PtCdPb (P4/nmm)

PtCdPb was derived from PtCdPb (F-43m; itself made from PtIn2 by substitution) by rearranging the Cd and Pb atoms into a pattern of space group P4/nmm.

We optimised the atoms and lattice with plane-wave PBE in Quantum ESPRESSO, keeping the symmetry. For comparison we relaxed it with the machine-learned potential SevenNet-l3i5.

Computing times, on virtual CPUs of a shared server
Method | k-points | One run
PBE (Quantum ESPRESSO) | 8×8×6 | 1.9 min on 6 CPUs
SevenNet-l3i5 | n/a | under 1 s on 1 CPU
One run is the wall time to compute the 6-atom cell from scratch, at fixed geometry with those k-points, plus any analysis of its bands, orbitals and charges, which differs between methods.

The density of states is a broadened average over interpolated bands, and can be 20% or more from the value at the Fermi level itself. A review of the runs doubts the density of states, as the k-mesh, or the interpolation on it, may be too coarse.

The crystal is tetragonal (P4/nmm). Its primitive cell in fractional coordinates:
a, b, c = 4.728, 4.728, 6.52 Å; α, β, γ = 90°, 90°, 90°
Cd 0.5 0 0.25
Cd 0 0.5 0.25
Pb 0 0.5 0.75
Pb 0.5 0 0.75
Pt 0 0 0.005
Pt 0.5 0.5 0.495

Property | PBE | SevenNet-l3i5
Formation energy (eV/atom) | −0.188 | −0.201
Volume per atom (Å³) | 24.29 | 24.77
Bulk modulus (GPa) | n/a | 72
Density of states at E_F (states/eV per atom) | 0.43 | n/a
Shear modulus (GPa) | n/a | 16
Highest phonon at Γ (cm⁻¹) | n/a | 117

It has no band gap in PBE.

At 0 K, local-orbital PBE in the program CP2K finds no imaginary vibration at the zone centre.